Nb2WCu6Al3 (P-3m1)

Nb2WCu6Al3 was derived from Nb2WRu6Al3 (P-3m1; itself made from NbRu2Al by substitution) by replacing Ru by Cu.

How was it computed?
The geometry is from PBEsol (VASP, 500 eV cutoff) under symmetry constraints. Single-point runs followed with LAK (VASP). Values from the machine-learned potential MACE-MPA-0 follow a separate relaxation.

Computing times, on virtual CPUs of a shared Intel Xeon server
Method | k-points | One run
PBEsol (VASP) | 8×8×3 | 2.4 min on 6 CPUs
LAK (VASP) | 8×8×3 | 14 min on 8 CPUs
MACE-MPA-0 | n/a | under 1 s on 1 CPU
One run is the wall time to compute the 12-atom cell from scratch, at fixed geometry with those k-points, plus any analysis of its bands, orbitals and charges, which differs between methods.

The density of states is a broadened average over interpolated bands, and can be 20% or more from the value at the Fermi level itself. The spins were started parallel, and another order may lie lower.

What does the calculation predict?
Property | PBEsol | MACE-MPA-0 | LAK
Formation energy (eV/atom) | 0.057 | 0.011 | n/a
Spin moment per atom (μB) | 0.08 | n/a | 0.14
Volume per atom (Å³) | 13.61 | 13.88 | n/a
Bulk modulus (GPa) | n/a | 174 | n/a
Density of states within 0.4 eV of E_F (states/eV per atom) | 0.76 | n/a | 0.55

It has no band gap in PBEsol, and the states at the Fermi level are mainly Nb d, W d and Cu d.

What is known of its stability?
At 0 K, MACE-MPA-0 finds it unstable, with imaginary vibration in a supercell of 48 atoms (down to 34i cm⁻¹). In PBEsol it is unstable against its elements.

Where are the atoms?
The crystal is trigonal (P-3m1). Its primitive cell in extended XYZ format, in Å:
12
Lattice="-2.1283 -3.6864 0 4.2567 0 0 0 0 10.4068" pbc="T T T"
Al 0 -2.458 8.737
Al 2.128 -1.229 1.67
Al 0 0 5.203
Nb 0 -2.458 3.511
Nb 2.128 -1.229 6.895
Cu 2.128 -1.229 9.527
Cu 0 -2.458 0.88
Cu 0 0 2.562
Cu 2.128 -1.229 4.281
Cu 0 -2.458 6.126
Cu 0 0 7.845
W 0 0 0